Crystal record: Pt4GePb (P-6m2)

This crystal was modelled from Ni4GeSi (P-6m2; itself made from Ni2Si by substitution) by replacing Ni by Co, then replacing Co by Pt, then replacing Si by Pb.

r2SCAN: meta-GGA DFT (VASP), gave the structure
PBEsol: plane-wave DFT (VASP), relaxed for itself
PET-MAD-S 1.6: machine-learned potential, relaxed for itself

Computing times, on virtual CPUs of a shared server
Method | k-points | One run
r2SCAN (VASP) | 11×11×7 | not given
r2SCAN (GPAW) | 11×11×7 | 2.4 min on 8 CPUs
PBEsol (VASP) | 11×11×7 | not given
PET-MAD-S 1.6 | n/a | under 1 s on 1 CPU
One run is the wall time to compute the 6-atom cell from scratch, at fixed geometry with those k-points, plus any analysis of its bands, orbitals and charges, which differs between methods.

A machine-learned potential finds that this structure, once disturbed, distorts and gains at least 162 meV per atom. The density of states is a broadened average over interpolated bands, and can be 20% or more from the value at the Fermi level itself.

Property | r2SCAN | PBEsol | PET-MAD-S 1.6
Formation energy (eV/atom) | −0.005 | −0.014 | −0.079
Volume per atom (Å³) | 16.93 | 16.59 | 16.92
Density of states at E_F (states/eV per atom) | 0.56 | 0.59 | n/a

It has no band gap in r2SCAN, and the states at the Fermi level are mainly Pt d.

At 0 K, PET-MAD-S 1.6 finds it unstable against strain.

The crystal is hexagonal (P-6m2). Its primitive cell in JSON:
{"lattice_angstrom": [[4.543, 0.0, 0.0], [-2.2715, 3.9343, 0.0], [0.0, 0.0, 5.6817]], "species": ["Pb", "Pt", "Pt", "Pt", "Pt", "Ge"], "fractional": [[0.3333, 0.6667, 0.5], [0.3333, 0.6667, 0.0], [0.6667, 0.3333, 0.5], [0.0, 0.0, 0.2426], [0.0, 0.0, 0.7574], [0.6667, 0.3333, 0.0]]}